Relaxed structures: MgGa2HfO6

A uniaxial stress strained MgGa2HfO6 along [11-20]. Positive strain is tensile. The atoms and the rest of the lattice relaxed, so that the only stress is the imposed one.

MgGa2HfO6 (R3), -2.4% uniaxial strain along [11-20], relaxed in r2SCAN:
10
Lattice="2.5019 -4.6236 -1.521 -0.0029 -4.6037 2.9753 -2.5094 -4.6274 -1.522" pbc="T T T"
O 0.829 -7.774 -1.723
O -0.686 -5.48 -1.412
Ga -0.024 -10.902 -0.025
O -1.832 -7.793 0.042
Hf 0.003 -6.982 -0.047
Ga 0.006 -4.068 -0.01
O 1.512 -5.46 0.063
O -0.827 -5.469 1.27
O 0.978 -7.759 1.556
Mg -0.01 -4.604 2.96

MgGa2HfO6 (R3), -2.4% uniaxial strain along [11-20], relaxed in PBEsol:
10
Lattice="2.5062 -4.6231 -1.5221 -0.0022 -4.604 2.9809 -2.5121 -4.626 -1.5228" pbc="T T T"
O 0.827 -7.773 -1.721
O -0.686 -5.48 -1.407
Ga -0.021 -10.897 -0.023
O -1.831 -7.79 0.048
Hf 0.005 -6.982 -0.046
Ga 0.007 -4.064 -0.009
O 1.512 -5.46 0.061
O -0.821 -5.472 1.271
O 0.981 -7.758 1.556
Mg -0.01 -4.608 2.965

MgGa2HfO6 (R3), -1.2% uniaxial strain along [11-20], relaxed in r2SCAN:
10
Lattice="2.5343 -4.6069 -1.5007 -0.002 -4.5978 2.9699 -2.5387 -4.6092 -1.5009" pbc="T T T"
O 0.844 -7.751 -1.691
O -0.689 -5.458 -1.393
Ga -0.012 -10.87 -0.011
Hf 0.001 -6.963 -0.022
Ga 0.003 -4.052 -0.005
O -1.852 -7.761 0.066
O 1.524 -5.448 0.077
O -0.838 -5.454 1.279
O 0.994 -7.744 1.567
Mg -0.005 -4.603 2.963

MgGa2HfO6 (R3), -1.2% uniaxial strain along [11-20], relaxed in PBEsol:
10
Lattice="2.5382 -4.6058 -1.5021 -0.0016 -4.5972 2.9748 -2.5418 -4.6078 -1.5024" pbc="T T T"
O 0.841 -7.749 -1.691
O -0.69 -5.459 -1.389
Ga -0.011 -10.864 -0.01
Hf 0.001 -6.963 -0.021
Ga 0.003 -4.047 -0.004
O -1.851 -7.757 0.071
O 1.523 -5.449 0.075
O -0.833 -5.454 1.279
O 0.996 -7.742 1.565
Mg -0.005 -4.606 2.967

MgGa2HfO6 (R3), +1.2% uniaxial strain along [11-20], relaxed in r2SCAN:
10
Lattice="2.601 -4.5788 -1.4651 0.0031 -4.5864 2.9592 -2.5952 -4.5754 -1.4653" pbc="T T T"
O 0.876 -7.712 -1.635
Mg -2.592 -4.588 -1.459
O -0.69 -5.421 -1.361
Ga 0.014 -10.811 0.01
Hf 0.002 -6.93 0.02
Ga -0.003 -4.02 0.004
O -1.886 -7.701 0.105
O 1.552 -5.431 0.102
O -0.853 -5.425 1.293
O 1.026 -7.717 1.584

MgGa2HfO6 (R3), +1.2% uniaxial strain along [11-20], relaxed in PBEsol:
10
Lattice="2.604 -4.5764 -1.4677 0.0025 -4.5837 2.9626 -2.5994 -4.5736 -1.4679" pbc="T T T"
O 0.872 -7.707 -1.637
Mg -2.596 -4.59 -1.461
O -0.693 -5.42 -1.358
Ga 0.013 -10.801 0.009
Hf 0.001 -6.928 0.02
Ga -0.003 -4.014 0.004
O -1.885 -7.697 0.107
O 1.549 -5.43 0.098
O -0.851 -5.423 1.292
O 1.028 -7.712 1.58

MgGa2HfO6 (R3), +2.4% uniaxial strain along [11-20], relaxed in r2SCAN:
10
Lattice="2.6357 -4.5676 -1.4489 0.0078 -4.5815 2.9543 -2.6221 -4.5595 -1.45" pbc="T T T"
O 0.893 -7.697 -1.61
Mg -2.618 -4.574 -1.437
O -0.687 -5.404 -1.347
Ga 0.031 -10.782 0.018
Hf 0.006 -6.916 0.039
Ga -0.006 -4.005 0.009
O -1.901 -7.675 0.121
O 1.571 -5.425 0.113
O -0.858 -5.412 1.299
O 1.042 -7.706 1.592

MgGa2HfO6 (R3), +2.4% uniaxial strain along [11-20], relaxed in PBEsol:
10
Lattice="2.6387 -4.565 -1.4522 0.0068 -4.578 2.957 -2.6265 -4.5578 -1.4531" pbc="T T T"
O 0.889 -7.69 -1.613
Mg -2.622 -4.577 -1.44
O -0.692 -5.403 -1.344
Ga 0.029 -10.772 0.017
Hf 0.004 -6.913 0.038
Ga -0.006 -3.999 0.008
O -1.9 -7.672 0.122
O 1.566 -5.424 0.108
O -0.856 -5.41 1.297
O 1.045 -7.7 1.586

MgGa2HfO6 (R3), +2.4% uniaxial strain along [11-20], other dimensions held, relaxed in r2SCAN:
10
Lattice="2.6289 -4.5919 -1.4822 0 -4.5919 2.9645 -2.6289 -4.5919 -1.4822" pbc="T T T"
O 0.877 -7.738 -1.653
Mg -2.627 -4.603 -1.474
O -0.694 -5.44 -1.382
Ga 0.012 -10.831 -0.016
Hf -0.004 -6.944 0.007
Ga -0.008 -4.02 -0.002
O -1.907 -7.721 0.088
O 1.563 -5.453 0.093
O -0.866 -5.44 1.283
O 1.024 -7.739 1.573

MgGa2HfO6 (R3), +2.4% uniaxial strain along [11-20], other dimensions held, relaxed in PBEsol:
10
Lattice="2.6326 -4.5904 -1.4843 0 -4.5904 2.9686 -2.6326 -4.5904 -1.4843" pbc="T T T"
O 0.874 -7.734 -1.653
Mg -2.63 -4.606 -1.476
O -0.697 -5.439 -1.378
Ga 0.012 -10.824 -0.016
Hf -0.005 -6.943 0.007
Ga -0.007 -4.016 -0.003
O -1.905 -7.718 0.091
O 1.56 -5.452 0.09
O -0.863 -5.439 1.283
O 1.028 -7.734 1.57
